Relaxed structures: NaLiO

In NaLiO, every Na atom was replaced by K or Ag. Each began in the structure of NaLiO, and the atoms and the lattice relaxed within its symmetry.

KLiO (P63/mmc), relaxed in PBE (VASP):
{"group": "P6_3/mmc", "cell": {"a": 3.464, "c": 8.255}, "sites": [["K", "2a", 0, 0, 0], ["Li", "2d", "1/3", "2/3", 0.75], ["O", "2c", "1/3", "2/3", 0.25]]}

AgLiO (P63/mmc), held on the lattice of NaLiO, relaxed in PBE (VASP):
{"group": "P6_3/mmc", "cell": {"a": 3.336, "c": 6.781}, "sites": [["Ag", "2a", 0, 0, 0], ["Li", "2d", "1/3", "2/3", 0.75], ["O", "2c", "1/3", "2/3", 0.25]]}
